Relaxed structures: SnAs

In SnAs, every Sn atom was replaced by Sc or Y. Each began in the structure of SnAs, and the atoms and the lattice relaxed within its symmetry.

SnAs (Fm-3m), relaxed in AM05 (VASP):
{"group": "Fm-3m", "cell": {"a": 5.71}, "sites": [["As", "4a", 0, 0, 0], ["Sn", "4b", 0, 0, 0.5]]}
